Relaxed structures from a DFT study of S on O's site in Y2O3 (Ia-3)

They can include metastable forms and reference structures, such as a clean host or a free molecule. Learned potentials proposed many of the starting structures, and made any amorphous part.

A periodic cell (O47SY32, charge -2), relaxed in HSE06:
80
Lattice="0 0 -10.6087 0 10.6087 0 10.6087 0 0" pbc="T T T"
Y 0.011 0.005 -10.575
Y 5.314 0.024 -10.603
Y 2.659 3.034 -10.594
Y 7.959 7.63 -10.597
Y 7.885 2.3 -10.526
Y 0.025 5.364 -10.529
O 3.821 1.406 -9.589
O 1.506 6.703 -9.569
O 9.138 9.225 -9.567
O 6.761 3.946 -9.533
O 3.907 4.374 -9.297
O 4.283 9.107 -9.255
O 9.552 1.494 -9.215
O 1.026 3.807 -9.207
O 6.375 6.8 -9.237
O 6.684 1.002 -9.124
O 9.24 6.369 -9.083
O 1.4 9.54 -9.123
Y 0.05 7.915 -8.295
Y 5.182 2.793 -8.22
Y 3.058 10.595 -7.98
Y 8.272 10.596 -7.972
Y 7.641 5.283 -7.931
Y 2.428 5.173 -7.844
Y 0.021 2.637 -7.574
Y 5.321 7.95 -7.618
O 1.429 1.001 -6.913
O 4.433 1.304 -6.753
O 3.928 6.464 -6.811
O 6.704 9.522 -6.783
O 6.505 3.762 -6.676
O 9.25 4.254 -6.742
O 9.53 9.041 -6.725
O 1.046 6.798 -6.635
O 9.115 1.317 -6.384
O 6.795 6.652 -6.377
O 1.385 3.943 -6.326
O 3.823 9.216 -6.338
Y 2.93 2.488 -5.603
Y 0.016 10.471 -5.462
Y 5.223 5.182 -5.426
Y 8.01 2.973 -5.253
Y 2.674 7.609 -5.3
Y 7.941 8.255 -5.307
Y 5.325 10.567 -5.286
Y 0.014 5.272 -5.246
O 1.51 9.239 -4.25
O 6.833 1.351 -4.233
O 3.838 3.918 -4.177
O 9.117 6.702 -4.234
S 0.917 1.804 -4.067
O 4.248 6.779 -3.931
O 6.388 9.084 -3.909
O 9.247 9.552 -3.852
O 3.98 1.02 -3.832
O 9.492 3.905 -3.789
O 6.674 4.234 -3.812
O 1.38 6.364 -3.777
Y 5.31 2.642 -2.996
Y 0.008 7.969 -2.991
Y 3.003 5.289 -2.653
Y 2.341 0.018 -2.645
Y 7.651 0 -2.648
Y 8.258 5.347 -2.649
Y 5.298 7.953 -2.326
Y 10.484 2.785 -2.034
O 6.677 6.406 -1.499
O 3.932 9.573 -1.498
O 9.185 1.058 -1.401
O 6.35 1.49 -1.369
O 4.274 3.809 -1.395
O 1.365 4.333 -1.405
O 9.566 6.835 -1.358
O 1.058 9.14 -1.379
O 3.822 6.7 -1.069
O 1.464 1.402 -1.006
O 6.807 9.242 -1.044
O 9.022 4.013 -0.918
Y 5.323 5.317 -0.03
Y 2.661 8.291 0

A periodic cell (O47SY32, charge +1, net moment 1 μB), relaxed in HSE06:
80
Lattice="0 0 -10.6087 0 10.6087 0 10.6087 0 0" pbc="T T T"
Y 7.893 2.271 -10.56
Y 2.674 3.007 -10.573
Y 5.309 5.296 -10.598
Y 7.94 7.606 -10.591
Y 10.593 10.567 -10.573
Y 0.001 5.367 -10.541
O 3.818 1.366 -9.577
O 9.116 9.207 -9.567
O 6.779 3.907 -9.533
O 1.491 6.697 -9.545
O 4.267 9.084 -9.253
O 9.556 1.48 -9.229
O 1.027 3.809 -9.229
O 6.356 6.763 -9.219
O 6.663 1.014 -9.132
O 3.929 4.248 -9.108
O 9.225 6.349 -9.078
O 1.379 9.538 -9.113
Y 5.325 2.641 -8.319
Y 10.607 7.931 -8.3
Y 2.331 5.324 -7.965
Y 3.022 10.569 -7.982
Y 8.25 10.57 -7.981
Y 7.627 5.274 -7.932
Y 0.015 2.617 -7.607
Y 5.304 7.924 -7.617
O 1.424 1.009 -6.841
O 3.937 6.333 -6.771
O 6.664 9.524 -6.784
O 4.348 1.43 -6.739
O 6.36 3.774 -6.661
O 9.252 4.212 -6.727
O 1.048 6.801 -6.657
O 9.495 9.03 -6.727
O 9.079 1.298 -6.412
O 1.561 3.951 -6.424
O 6.802 6.652 -6.353
O 3.813 9.201 -6.357
Y 2.854 2.409 -5.498
Y 10.568 10.429 -5.484
Y 7.956 2.922 -5.306
Y 0.058 5.283 -5.296
Y 5.347 5.306 -5.283
Y 2.677 7.602 -5.291
Y 7.93 8.248 -5.293
Y 5.299 10.557 -5.298
O 3.869 3.936 -4.278
O 9.131 6.625 -4.251
O 1.491 9.287 -4.261
O 6.767 1.344 -4.25
S 0.619 2.023 -4.172
O 3.832 1.074 -3.868
O 4.271 6.781 -3.91
O 6.348 9.09 -3.914
O 9.231 9.526 -3.858
O 9.598 3.753 -3.813
O 6.733 4.223 -3.8
O 1.394 6.356 -3.801
Y 5.304 2.638 -2.997
Y 10.606 7.949 -2.993
Y 7.628 10.591 -2.654
Y 3 5.287 -2.64
Y 8.279 5.327 -2.61
Y 2.33 10.579 -2.606
Y 5.306 7.938 -2.299
Y 10.516 2.748 -1.888
O 6.68 6.34 -1.487
O 3.907 9.563 -1.515
O 9.181 1.027 -1.404
O 6.327 1.468 -1.386
O 4.259 3.802 -1.379
O 1.384 4.327 -1.39
O 9.555 6.818 -1.363
O 1.049 9.114 -1.38
O 1.48 1.379 -1.038
O 3.816 6.673 -1.037
O 6.788 9.215 -1.045
O 9.03 3.997 -0.92
Y 2.65 8.282 0
Y 5.296 10.592 -0.015

A periodic cell (O47SY32, charge +6), relaxed in DD-RSH-CAM:
80
Lattice="0 0 -10.6087 0 10.6087 0 10.6087 0 0" pbc="T T T"
Y 5.308 0.027 -10.548
Y 7.863 2.4 -10.539
Y 0.025 5.332 -10.533
Y 2.885 8.177 -10.422
Y 0.097 0.13 -10.305
O 3.796 1.384 -9.593
O 6.822 3.944 -9.566
O 1.511 6.701 -9.559
O 9.199 9.315 -9.562
O 9.532 1.559 -9.262
O 1.079 3.803 -9.24
O 3.95 4.273 -9.153
O 6.388 6.806 -9.248
O 4.326 9.132 -9.189
O 1.459 9.556 -9.185
O 6.684 1.08 -9.137
O 9.242 6.392 -9.135
Y 5.332 2.71 -8.328
Y 0.014 7.909 -8.327
Y 3.074 0.007 -7.968
Y 8.243 0.012 -7.97
Y 2.351 5.316 -7.974
Y 7.638 5.315 -7.972
Y 0.015 2.715 -7.609
Y 5.332 7.92 -7.623
O 4.336 1.492 -6.762
O 9.242 4.237 -6.805
O 3.949 6.357 -6.793
O 6.689 9.546 -6.803
O 1.461 1.076 -6.73
O 6.379 3.826 -6.7
O 1.075 6.816 -6.702
O 9.543 9.07 -6.675
O 1.516 3.931 -6.388
O 6.821 6.686 -6.38
O 3.809 9.238 -6.36
O 9.205 1.312 -6.346
Y 0.096 10.47 -5.634
Y 2.903 2.46 -5.533
Y 0.032 5.292 -5.403
Y 7.862 8.222 -5.4
Y 5.305 10.593 -5.396
Y 7.967 2.979 -5.333
Y 5.358 5.323 -5.324
Y 2.717 7.585 -5.343
O 6.694 1.387 -4.284
O 3.888 3.955 -4.299
O 9.15 6.748 -4.261
O 1.425 9.292 -4.169
O 9.683 3.782 -3.958
O 6.368 9.119 -3.956
O 3.775 1.139 -3.907
O 1.437 6.283 -3.871
O 4.29 6.8 -3.928
O 6.755 4.254 -3.842
O 9.322 9.832 -3.575
Y 0.056 7.657 -3.073
Y 5.316 2.744 -3.03
Y 7.256 0.013 -2.668
S 10.247 0.038 -2.702
Y 3.083 5.32 -2.669
Y 8.287 5.308 -2.66
Y 2.518 10.605 -2.662
Y 5.326 7.885 -2.301
Y 0.074 2.973 -2.236
O 9.327 0.849 -1.823
O 0.24 9.642 -1.768
O 1.432 4.371 -1.459
O 6.753 6.366 -1.496
O 6.363 1.509 -1.377
O 4.292 3.842 -1.407
O 9.649 6.771 -1.392
O 3.798 9.493 -1.433
O 1.437 1.406 -1.26
O 9.164 3.86 -1.068
O 6.709 9.242 -1.051
O 3.885 6.683 -1.037
Y 2.723 3.051 -0.002
Y 5.356 5.314 -0.008
Y 7.978 7.648 -0.006

A periodic cell (O47SY32, charge +5, net moment 1 μB), relaxed in DD-RSH-CAM:
80
Lattice="0 0 -10.6087 0 10.6087 0 10.6087 0 0" pbc="T T T"
Y 5.31 0.004 -10.555
Y 2.722 8.259 -10.557
Y 7.877 2.399 -10.532
Y 0.012 5.345 -10.533
Y 0.115 10.604 -10.412
O 3.791 1.386 -9.612
O 6.804 3.947 -9.573
O 1.492 6.711 -9.558
O 9.172 9.272 -9.581
O 9.557 1.512 -9.307
O 1.069 3.815 -9.246
O 3.927 4.268 -9.154
O 6.368 6.802 -9.244
O 4.256 9.132 -9.231
O 6.684 1.088 -9.133
O 9.228 6.371 -9.122
O 1.401 9.582 -9.054
Y 5.319 2.706 -8.338
Y 0 7.906 -8.318
Y 3.061 0.007 -7.979
Y 8.249 0.004 -8.002
Y 2.332 5.33 -7.977
Y 7.617 5.314 -7.972
Y 5.292 7.938 -7.651
Y 0.008 2.713 -7.631
O 4.329 1.503 -6.758
O 9.231 4.246 -6.801
O 3.93 6.365 -6.79
O 6.669 9.55 -6.822
O 1.456 1.11 -6.731
O 6.364 3.827 -6.705
O 1.065 6.823 -6.694
O 9.512 9.064 -6.696
O 9.188 1.318 -6.371
O 1.498 3.946 -6.38
O 6.799 6.689 -6.387
O 3.8 9.245 -6.365
Y 0.094 10.467 -5.686
Y 2.884 2.451 -5.517
Y 0.015 5.33 -5.377
Y 7.861 8.216 -5.405
Y 5.291 10.597 -5.388
Y 7.958 2.986 -5.34
Y 5.34 5.329 -5.326
Y 2.697 7.603 -5.343
O 6.698 1.387 -4.283
O 3.876 3.964 -4.293
O 9.159 6.788 -4.231
O 1.397 9.331 -4.223
O 9.661 3.806 -3.958
O 6.385 9.124 -3.96
O 3.755 1.133 -3.904
O 6.739 4.256 -3.852
O 4.285 6.819 -3.935
O 1.428 6.33 -3.847
O 9.356 9.807 -3.577
Y 5.298 2.731 -3.029
Y 0.112 7.748 -2.949
S 10.287 0.144 -2.816
Y 7.275 0.009 -2.664
Y 3.074 5.344 -2.67
Y 8.283 5.339 -2.671
Y 2.483 10.527 -2.601
Y 5.332 7.902 -2.299
Y 0.063 3 -2.238
O 9.36 0.842 -1.82
O 1.423 4.393 -1.462
O 6.721 6.353 -1.492
O 3.958 9.546 -1.475
O 6.387 1.511 -1.381
O 4.276 3.85 -1.409
O 9.588 6.75 -1.378
O 1.414 1.428 -1.299
O 1.02 9.136 -1.347
O 9.152 3.87 -1.067
O 3.851 6.715 -1.051
O 6.761 9.239 -1.047
Y 2.703 3.048 -0.012
Y 5.316 5.336 -0.004
Y 7.966 7.623 -0.002

A periodic cell (O47SY32, charge +4), relaxed in DD-RSH-CAM:
80
Lattice="0 0 -10.6087 0 10.6087 0 10.6087 0 0" pbc="T T T"
Y 5.312 0.003 -10.562
Y 7.907 2.375 -10.56
Y 0.023 5.353 -10.545
Y 2.754 8.213 -10.538
Y 0.129 10.517 -10.522
O 3.799 1.389 -9.605
O 6.825 3.929 -9.574
O 9.177 9.241 -9.605
O 1.506 6.684 -9.524
O 9.587 1.472 -9.347
O 1.071 3.817 -9.243
O 6.361 6.789 -9.235
O 4.289 9.161 -9.203
O 6.702 1.088 -9.143
O 3.935 4.259 -9.15
O 9.234 6.363 -9.118
O 1.391 9.589 -9.051
Y 5.33 2.696 -8.339
Y 0.013 7.911 -8.319
Y 3.045 0.009 -7.985
Y 8.273 0.001 -8.032
Y 2.337 5.315 -7.959
Y 7.621 5.313 -7.966
Y 0.003 2.703 -7.644
Y 5.301 7.948 -7.639
O 4.316 1.51 -6.752
O 9.232 4.251 -6.796
O 3.934 6.369 -6.784
O 6.676 9.563 -6.821
O 1.44 1.116 -6.718
O 6.364 3.833 -6.702
O 1.067 6.822 -6.685
O 9.519 9.074 -6.71
O 9.167 1.339 -6.41
O 1.488 3.943 -6.367
O 6.812 6.7 -6.371
O 3.796 9.246 -6.364
Y 0.055 10.495 -5.65
Y 2.863 2.433 -5.496
Y 0.009 5.352 -5.356
Y 7.882 8.247 -5.387
Y 5.278 10.601 -5.382
Y 7.956 2.991 -5.335
Y 5.34 5.335 -5.318
Y 2.685 7.614 -5.333
O 6.673 1.401 -4.295
O 3.863 3.968 -4.292
O 9.161 6.806 -4.225
O 1.397 9.323 -4.235
O 9.648 3.836 -3.952
O 6.363 9.124 -3.966
O 3.73 1.118 -3.889
O 4.278 6.819 -3.932
O 6.733 4.262 -3.844
O 1.414 6.364 -3.824
O 9.268 9.868 -3.69
Y 5.277 2.723 -3.03
S 10.238 0.2 -2.862
Y 0.128 7.835 -2.907
Y 7.27 0.02 -2.675
Y 3.058 5.35 -2.662
Y 8.298 5.359 -2.676
Y 2.436 10.471 -2.558
Y 5.339 7.905 -2.299
Y 0.032 2.969 -2.247
O 9.267 0.97 -1.876
O 1.417 4.369 -1.466
O 6.726 6.347 -1.49
O 4.014 9.553 -1.484
O 6.368 1.521 -1.384
O 4.263 3.841 -1.407
O 9.581 6.773 -1.37
O 1.414 1.408 -1.268
O 1.231 8.957 -1.264
O 9.155 3.898 -1.06
O 3.882 6.685 -1.052
O 6.784 9.236 -1.046
Y 2.69 3.034 -0.013
Y 5.33 5.31 -0.01
Y 7.963 7.613 -0.001

A periodic cell (O47SY32, charge +3, net moment 1 μB), relaxed in DD-RSH-CAM:
80
Lattice="0 0 -10.6087 0 10.6087 0 10.6087 0 0" pbc="T T T"
Y 7.917 2.272 -10.585
Y 2.691 3.002 -10.574
Y 5.299 5.297 -10.6
Y 7.942 7.608 -10.584
Y 2.675 8.268 -10.575
Y 5.308 10.585 -10.6
Y 10.602 10.551 -10.587
Y 10.606 5.341 -10.545
O 3.808 1.366 -9.557
O 6.79 3.906 -9.562
O 9.143 9.196 -9.581
O 1.5 6.683 -9.535
O 6.675 1.027 -9.152
O 9.577 1.464 -9.249
O 1.051 3.814 -9.156
O 6.349 6.768 -9.219
O 4.248 9.117 -9.209
O 3.917 4.256 -9.121
O 9.227 6.342 -9.088
O 1.377 9.569 -9.09
Y 5.323 2.641 -8.354
Y 10.602 7.951 -8.325
Y 7.599 5.294 -7.96
Y 2.34 5.351 -8.004
Y 8.227 10.545 -8.015
Y 3.012 10.574 -7.953
Y 10.549 2.595 -7.601
Y 5.293 7.925 -7.612
O 3.913 6.335 -6.757
O 6.663 9.51 -6.775
O 4.358 1.441 -6.729
O 6.312 3.795 -6.692
O 9.216 4.218 -6.721
O 1.059 6.804 -6.694
O 9.519 9.031 -6.704
O 1.417 1.083 -6.607
O 8.987 1.265 -6.471
O 6.792 6.66 -6.353
O 1.503 3.945 -6.297
O 3.813 9.211 -6.344
Y 2.964 2.353 -5.422
Y 7.824 2.901 -5.411
Y 10.58 5.491 -5.382
Y 10.489 10.442 -5.444
Y 5.34 5.335 -5.279
Y 2.676 7.624 -5.287
Y 7.898 8.261 -5.29
Y 5.318 10.533 -5.299
S 0.26 2.599 -4.648
O 6.735 1.347 -4.251
O 3.905 3.936 -4.257
O 9.1 6.63 -4.22
O 1.453 9.324 -4.232
O 9.791 3.597 -3.941
O 4.246 6.785 -3.904
O 6.342 9.096 -3.905
O 3.804 1.08 -3.847
O 6.802 4.2 -3.828
O 1.355 6.376 -3.835
O 9.216 9.541 -3.845
Y 5.328 2.65 -2.966
Y 10.598 7.965 -2.96
Y 2.993 5.299 -2.641
Y 8.247 5.361 -2.569
Y 2.402 10.485 -2.564
Y 7.601 10.586 -2.639
Y 5.313 7.927 -2.288
Y 10.592 2.688 -1.958
O 9.228 1.034 -1.451
O 6.688 6.333 -1.48
O 3.937 9.521 -1.473
O 6.345 1.458 -1.38
O 4.254 3.817 -1.377
O 1.383 4.279 -1.389
O 9.549 6.791 -1.353
O 1.084 9.084 -1.354
O 1.509 1.358 -1.14
O 9.106 3.94 -1.025
O 3.82 6.67 -1.039
O 6.785 9.207 -1.038

A periodic cell (O47SY32, charge +2), relaxed in DD-RSH-CAM:
80
Lattice="0 0 -10.6087 0 10.6087 0 10.6087 0 0" pbc="T T T"
Y 7.902 2.266 -10.564
Y 2.699 3.009 -10.577
Y 5.315 5.294 -10.599
Y 7.946 7.607 -10.584
Y 2.663 8.275 -10.58
Y 10.595 10.538 -10.564
Y 5.299 10.59 -10.6
Y 0.009 5.355 -10.544
O 3.815 1.369 -9.555
O 9.131 9.193 -9.562
O 6.789 3.906 -9.54
O 1.479 6.702 -9.549
O 9.576 1.468 -9.237
O 1.038 3.798 -9.239
O 6.36 6.765 -9.216
O 4.254 9.108 -9.219
O 6.669 1.024 -9.137
O 3.938 4.249 -9.132
O 9.227 6.343 -9.085
O 1.38 9.552 -9.09
Y 5.317 2.642 -8.331
Y 10.606 7.938 -8.305
Y 2.358 5.336 -7.992
Y 8.239 10.558 -7.993
Y 7.619 5.287 -7.944
Y 3.008 10.582 -7.948
Y 0.011 2.624 -7.593
Y 5.304 7.937 -7.608
O 3.937 6.356 -6.759
O 6.663 9.525 -6.762
O 1.415 1.033 -6.691
O 4.32 1.468 -6.718
O 6.34 3.793 -6.68
O 9.244 4.206 -6.711
O 1.062 6.821 -6.672
O 9.502 9.04 -6.703
O 9.022 1.287 -6.458
O 1.592 3.993 -6.468
O 6.799 6.66 -6.354
O 3.815 9.216 -6.347
Y 2.843 2.443 -5.474
Y 7.869 2.903 -5.386
Y 0.084 5.362 -5.38
Y 10.498 10.447 -5.442
Y 5.341 5.329 -5.282
Y 2.683 7.621 -5.288
Y 7.911 8.249 -5.284
Y 5.287 10.563 -5.294
S 0.266 2.371 -4.37
O 6.737 1.347 -4.251
O 3.891 3.951 -4.263
O 9.141 6.585 -4.24
O 1.459 9.318 -4.236
O 3.771 1.104 -3.859
O 9.771 3.538 -3.909
O 4.266 6.79 -3.901
O 6.337 9.104 -3.903
O 6.793 4.203 -3.825
O 1.393 6.363 -3.827
O 9.21 9.51 -3.843
Y 5.303 2.643 -2.992
Y 10.605 7.941 -2.983
Y 3.005 5.302 -2.636
Y 8.262 5.346 -2.58
Y 2.373 10.519 -2.57
Y 7.605 10.587 -2.64
Y 5.311 7.937 -2.285
Y 10.573 2.679 -1.86
O 6.696 6.339 -1.488
O 3.924 9.541 -1.487
O 9.197 1.012 -1.403
O 6.33 1.458 -1.385
O 4.268 3.82 -1.387
O 1.392 4.296 -1.399
O 9.546 6.8 -1.363
O 1.071 9.087 -1.363
O 1.506 1.347 -1.072
O 9.068 3.962 -0.986
O 3.831 6.675 -1.03
O 6.782 9.21 -1.034

A periodic cell (O47SY32), relaxed in DD-RSH-CAM:
80
Lattice="0 0 -10.6087 0 10.6087 0 10.6087 0 0" pbc="T T T"
Y 7.904 2.284 -10.566
Y 2.646 3.008 -10.579
Y 5.294 5.301 -10.597
Y 10.593 5.36 -10.551
Y 7.935 7.609 -10.594
Y 10.6 10.598 -10.591
O 3.83 1.373 -9.58
O 1.475 6.697 -9.55
O 9.12 9.216 -9.572
O 6.763 3.912 -9.531
O 9.545 1.479 -9.222
O 1.02 3.828 -9.216
O 6.348 6.761 -9.21
O 4.266 9.09 -9.249
O 6.669 1.027 -9.138
O 3.913 4.247 -9.108
O 9.211 6.357 -9.089
O 1.383 9.533 -9.131
Y 5.322 2.645 -8.321
Y 10.602 7.934 -8.312
Y 2.3 5.318 -7.955
Y 3.03 10.571 -7.991
Y 8.266 10.586 -7.981
Y 7.613 5.277 -7.927
Y 0.012 2.618 -7.593
Y 5.299 7.929 -7.607
O 1.425 1.007 -6.899
O 3.927 6.332 -6.777
O 6.673 9.527 -6.793
O 4.345 1.422 -6.747
O 6.362 3.789 -6.662
O 9.242 4.221 -6.732
O 1.039 6.789 -6.665
O 9.499 9.047 -6.742
O 9.1 1.312 -6.403
O 1.542 3.936 -6.41
O 3.822 9.196 -6.356
O 6.788 6.662 -6.349
Y 2.843 2.384 -5.484
Y 10.599 10.437 -5.479
Y 7.995 2.967 -5.254
Y 5.332 5.299 -5.287
Y 2.664 7.58 -5.296
Y 7.938 8.27 -5.303
Y 5.317 10.57 -5.301
Y 0.021 5.247 -5.246
O 3.864 3.925 -4.282
O 9.133 6.687 -4.256
O 1.492 9.213 -4.264
O 6.793 1.361 -4.241
S 0.842 1.769 -4.058
O 3.928 1.041 -3.863
O 4.262 6.771 -3.906
O 6.355 9.1 -3.914
O 9.229 9.532 -3.87
O 9.478 3.905 -3.795
O 6.674 4.248 -3.8
O 1.39 6.338 -3.803
Y 5.304 2.636 -2.999
Y 10.606 7.954 -3.005
Y 7.634 10.602 -2.658
Y 2.995 5.277 -2.644
Y 8.269 5.346 -2.638
Y 2.318 10.592 -2.634
Y 5.295 7.947 -2.296
Y 10.485 2.788 -2.015
O 6.653 6.367 -1.46
O 3.912 9.556 -1.492
O 9.174 1.06 -1.407
O 6.332 1.469 -1.382
O 4.244 3.808 -1.379
O 1.365 4.326 -1.391
O 9.544 6.823 -1.364
O 1.053 9.131 -1.389
O 6.786 9.223 -1.051
O 1.456 1.398 -1
O 3.806 6.674 -1.043
O 9.028 4.003 -0.924
Y 2.644 8.292 -0.005
Y 5.298 10.597 -0.019

A periodic cell (O47SY32, charge -1, net moment 1 μB), relaxed in DD-RSH-CAM:
80
Lattice="0 0 -10.6087 0 10.6087 0 10.6087 0 0" pbc="T T T"
Y 0.008 0.003 -10.581
Y 2.659 3.026 -10.596
Y 7.954 7.623 -10.593
Y 7.896 2.297 -10.541
Y 0.013 5.364 -10.539
O 3.826 1.401 -9.574
O 9.137 9.224 -9.565
O 6.762 3.933 -9.526
O 1.503 6.696 -9.548
O 4.28 9.105 -9.251
O 9.548 1.487 -9.217
O 1.038 3.817 -9.21
O 3.917 4.32 -9.232
O 6.372 6.782 -9.221
O 6.675 1.035 -9.12
O 9.233 6.368 -9.088
O 1.399 9.533 -9.131
Y 5.251 2.729 -8.265
Y 0.03 7.927 -8.302
Y 3.052 10.579 -7.983
Y 8.274 10.599 -7.973
Y 2.368 5.249 -7.901
Y 7.634 5.286 -7.927
Y 0.016 2.634 -7.582
Y 5.318 7.943 -7.609
O 1.44 1.023 -6.917
O 4.406 1.334 -6.753
O 3.932 6.412 -6.795
O 6.7 9.522 -6.783
O 6.458 3.782 -6.67
O 9.248 4.242 -6.732
O 1.054 6.793 -6.653
O 9.524 9.051 -6.734
O 9.118 1.32 -6.393
O 1.442 3.952 -6.371
O 6.792 6.659 -6.36
O 3.834 9.202 -6.347
Y 2.915 2.46 -5.571
Y 0.01 10.462 -5.473
Y 5.275 5.234 -5.365
Y 8.007 2.979 -5.251
Y 2.675 7.599 -5.297
Y 7.947 8.268 -5.302
Y 5.328 10.568 -5.29
Y 0.022 5.264 -5.246
O 1.505 9.233 -4.257
O 6.821 1.362 -4.232
O 3.857 3.927 -4.214
O 9.134 6.704 -4.24
S 0.908 1.807 -4.07
O 3.964 1.04 -3.856
O 4.262 6.774 -3.921
O 6.383 9.097 -3.904
O 9.245 9.551 -3.865
O 9.485 3.914 -3.789
O 6.677 4.248 -3.813
O 1.392 6.358 -3.792
Y 5.312 2.643 -2.998
Y 0.011 7.968 -3.001
Y 2.34 0.007 -2.642
Y 7.644 0.001 -2.649
Y 3.007 5.29 -2.649
Y 8.27 5.355 -2.644
Y 5.304 7.955 -2.309
Y 10.485 2.791 -2.025
O 6.675 6.396 -1.477
O 3.928 9.572 -1.491
O 9.182 1.065 -1.399
O 6.346 1.482 -1.373
O 4.263 3.818 -1.394
O 1.371 4.332 -1.396
O 9.563 6.832 -1.361
O 1.065 9.144 -1.387
O 3.824 6.696 -1.06
O 1.461 1.404 -1.009
O 6.797 9.238 -1.042
O 9.033 4.011 -0.919
Y 5.31 0.016 0
Y 5.313 5.314 -0.012
Y 2.658 8.297 -0.004

A periodic cell (O47SY32, charge -2), relaxed in DD-RSH-CAM:
80
Lattice="0 0 -10.6087 0 10.6087 0 10.6087 0 0" pbc="T T T"
Y 0.013 0.005 -10.575
Y 5.315 0.024 -10.599
Y 2.66 3.033 -10.596
Y 7.959 7.625 -10.597
Y 7.881 2.294 -10.526
Y 0.027 5.365 -10.529
O 3.829 1.412 -9.58
O 1.497 6.711 -9.578
O 9.147 9.218 -9.567
O 6.755 3.942 -9.527
O 3.901 4.372 -9.304
O 4.278 9.11 -9.251
O 9.549 1.486 -9.215
O 1.035 3.811 -9.203
O 6.375 6.792 -9.235
O 6.694 0.996 -9.131
O 9.238 6.369 -9.089
O 1.404 9.538 -9.13
Y 0.052 7.912 -8.303
Y 5.181 2.797 -8.221
Y 3.059 10.593 -7.981
Y 8.279 10.593 -7.975
Y 7.638 5.285 -7.93
Y 2.425 5.173 -7.841
Y 0.017 2.634 -7.576
Y 5.324 7.953 -7.614
O 1.433 1.007 -6.917
O 4.432 1.298 -6.754
O 3.927 6.469 -6.805
O 6.709 9.521 -6.776
O 6.51 3.769 -6.676
O 9.246 4.249 -6.736
O 9.529 9.042 -6.731
O 1.051 6.793 -6.639
O 9.12 1.317 -6.389
O 6.791 6.657 -6.382
O 1.379 3.94 -6.33
O 3.831 9.212 -6.341
Y 2.938 2.492 -5.607
Y 0.015 10.464 -5.472
Y 5.226 5.184 -5.422
Y 2.673 7.607 -5.298
Y 7.94 8.258 -5.305
Y 5.325 10.563 -5.282
Y 8.012 2.979 -5.245
Y 0.01 5.274 -5.248
O 1.503 9.235 -4.251
O 6.83 1.353 -4.232
O 3.844 3.918 -4.171
O 9.12 6.708 -4.231
S 0.923 1.803 -4.068
O 4.241 6.775 -3.925
O 6.39 9.087 -3.903
O 9.243 9.549 -3.862
O 3.982 1.022 -3.834
O 9.49 3.918 -3.782
O 6.678 4.229 -3.815
O 1.382 6.362 -3.784
Y 5.313 2.642 -2.998
Y 0.009 7.968 -2.997
Y 2.34 0.013 -2.646
Y 7.644 0 -2.648
Y 3.006 5.295 -2.648
Y 8.261 5.349 -2.648
Y 5.294 7.957 -2.321
Y 10.478 2.788 -2.018
O 6.679 6.41 -1.496
O 3.925 9.576 -1.492
O 9.178 1.059 -1.392
O 6.349 1.482 -1.371
O 4.269 3.815 -1.4
O 1.37 4.328 -1.397
O 9.562 6.831 -1.363
O 1.061 9.149 -1.389
O 3.831 6.705 -1.066
O 1.46 1.403 -1.007
O 6.799 9.236 -1.046
O 9.024 4.011 -0.915
Y 5.324 5.314 -0.033
Y 2.657 8.298 -0.004

A periodic cell (O47SY32, charge +1, net moment 1 μB), relaxed in DD-RSH-CAM:
80
Lattice="0 0 -10.6087 0 10.6087 0 10.6087 0 0" pbc="T T T"
Y 7.892 2.267 -10.558
Y 2.68 3.012 -10.572
Y 5.309 5.295 -10.602
Y 7.942 7.606 -10.589
Y 10.595 10.56 -10.569
Y 0.002 5.368 -10.539
O 3.828 1.372 -9.572
O 9.125 9.199 -9.561
O 6.772 3.906 -9.532
O 1.486 6.7 -9.546
O 9.556 1.471 -9.228
O 1.031 3.813 -9.227
O 6.358 6.757 -9.217
O 4.262 9.089 -9.249
O 6.666 1.017 -9.136
O 3.93 4.249 -9.119
O 9.221 6.353 -9.082
O 1.385 9.53 -9.118
Y 5.323 2.642 -8.32
Y 0.002 7.929 -8.301
Y 2.332 5.323 -7.971
Y 3.023 10.572 -7.981
Y 8.255 10.568 -7.983
Y 7.623 5.273 -7.934
Y 0.018 2.613 -7.6
Y 5.304 7.928 -7.611
O 1.425 1.006 -6.841
O 3.936 6.34 -6.767
O 6.67 9.52 -6.776
O 4.343 1.429 -6.737
O 6.37 3.778 -6.664
O 9.252 4.21 -6.727
O 1.05 6.787 -6.659
O 9.498 9.034 -6.726
O 9.071 1.296 -6.426
O 1.569 3.954 -6.439
O 6.797 6.656 -6.357
O 3.821 9.198 -6.358
Y 2.848 2.402 -5.492
Y 10.563 10.435 -5.477
Y 7.959 2.926 -5.311
Y 0.066 5.278 -5.302
Y 5.346 5.305 -5.284
Y 2.676 7.598 -5.292
Y 7.929 8.252 -5.29
Y 5.3 10.557 -5.295
O 3.879 3.931 -4.279
O 1.485 9.281 -4.255
O 6.766 1.347 -4.25
S 0.576 2.055 -4.189
O 9.136 6.621 -4.245
O 3.835 1.071 -3.869
O 4.269 6.776 -3.907
O 6.35 9.097 -3.908
O 9.224 9.517 -3.862
O 9.595 3.757 -3.814
O 6.742 4.223 -3.806
O 1.399 6.355 -3.812
Y 5.305 2.635 -3.006
Y 10.607 7.946 -3.002
Y 7.624 10.592 -2.651
Y 3.003 5.287 -2.641
Y 8.274 5.337 -2.599
Y 2.323 10.582 -2.607
Y 5.3 7.943 -2.296
Y 10.523 2.738 -1.873
O 6.684 6.348 -1.482
O 3.9 9.564 -1.511
O 9.177 1.025 -1.387
O 6.329 1.461 -1.389
O 4.259 3.81 -1.387
O 1.39 4.322 -1.377
O 9.548 6.814 -1.365
O 1.053 9.118 -1.387
O 1.474 1.379 -1.029
O 3.824 6.676 -1.04
O 6.779 9.211 -1.045
O 9.034 3.995 -0.926
Y 2.649 8.287 -0.003
Y 5.293 10.593 -0.015
